Crystal record: WTa3N4 (P2/m)

This crystal was built from WMo3N4 (P63mc; itself made from MoN by substitution) by rearranging the Mo and W atoms into a pattern of space group P2/m, then replacing Mo by Ta.

We optimised the atoms and lattice with plane-wave PBE in VASP, keeping the symmetry. For comparison we relaxed it with the machine-learned potential PET-OMat-S.

Computing times, on virtual CPUs of a shared server
Method | k-points | One run
PBE (VASP) | 7×13×6 | 4.3 min on 1 CPU
rSCAN (VASP) | 7×13×6 | 3.2 min on 6 CPUs
PET-OMat-S | n/a | under 1 s on 1 CPU
One run is the wall time to compute the 8-atom cell from scratch, at fixed geometry with those k-points, plus any analysis of its bands, orbitals and charges, which differs between methods.

The density of states is a broadened average over interpolated bands, and can be 20% or more from the value at the Fermi level itself.

The crystal is monoclinic, P2/m (No. 10), with a = 5.017 Å, b = 2.909 Å, c = 5.885 Å, β = 90.1°. Its sites are N 2m (0.667, 0, 0.249), 2n (0.164, 1/2, 0.248); Ta 1c (0, 0, 1/2), 1e (1/2, 1/2, 0), 1h (1/2, 1/2, 1/2); W 1a (0, 0, 0).

Property | PBE | PET-OMat-S
Formation energy (eV/atom) | −0.758 | −0.806
Volume per atom (Å³) | 10.73 | 10.73
Bulk modulus (GPa) | n/a | 343
Density of states at E_F (states/eV per atom) | 0.35 | n/a

It has no band gap in PBE, and the states at the Fermi level are mainly Ta d and W d.

At 0 K, PET-OMat-S finds no imaginary vibration in a supercell of 32 atoms.